Relaxed structures: SnC

In strained SnC, one Sn atom in 18 was replaced by Al or Ga. All runs used one cell of 36 atoms, in which the atoms and the lattice normal to the strained plane relaxed.

SnC (P63mc), under -0.75% of biaxial strain in the (0001) plane, relaxed in PBE (VASP):
{"group": "P6_3mc", "cell": {"a": 3.564, "c": 5.895}, "sites": [["C", "2b", "1/3", "2/3", 0.8746], ["Sn", "2b", "1/3", "2/3", 0.5004]]}

Al substituting for Sn in SnC (P63mc), under -0.75% of biaxial strain in the (0001) plane, 1 in 18, relaxed in PBE (VASP):
{"group": "R3m", "cell": {"a": 10.691, "c": 17.598}, "sites": [["Al", "3a", 0, 0, 0.7218], ["C", "3a", 0, 0, 0.2643], ["C", "3a", 0, 0, 0.6043], ["C", "3a", 0, 0, 0.9312], ["C", "9b", 0.21, 0.105, 0.7614], ["C", "9b", 0.222, 0.4439, 0.0978], ["C", "9b", 0.222, 0.111, 0.0975], ["C", "18c", 0.0008, 0.3338, 0.5972], ["Sn", "3a", 0, 0, 0.0553], ["Sn", "3a", 0, 0, 0.3892], ["Sn", "9b", 0.2188, 0.1094, 0.5569], ["Sn", "9b", 0.2205, 0.1103, 0.8863], ["Sn", "9b", 0.2221, 0.4441, 0.8889], ["Sn", "18c", 0.0034, 0.3362, 0.389]]}

Ga substituting for Sn in SnC (P63mc), under -0.75% of biaxial strain in the (0001) plane, 1 in 18, relaxed in PBE (VASP):
{"group": "R3m", "cell": {"a": 10.691, "c": 17.616}, "sites": [["C", "3a", 0, 0, 0.2643], ["C", "3a", 0, 0, 0.6028], ["C", "3a", 0, 0, 0.9312], ["C", "9b", 0.2125, 0.1062, 0.762], ["C", "9b", 0.2219, 0.4439, 0.0977], ["C", "9b", 0.2221, 0.111, 0.0976], ["C", "18c", 0.0008, 0.3337, 0.5973], ["Ga", "3a", 0, 0, 0.7215], ["Sn", "3a", 0, 0, 0.0553], ["Sn", "3a", 0, 0, 0.3892], ["Sn", "9b", 0.2193, 0.1097, 0.5567], ["Sn", "9b", 0.2207, 0.1103, 0.8866], ["Sn", "9b", 0.2221, 0.4442, 0.8889], ["Sn", "18c", 0.003, 0.3359, 0.389]]}
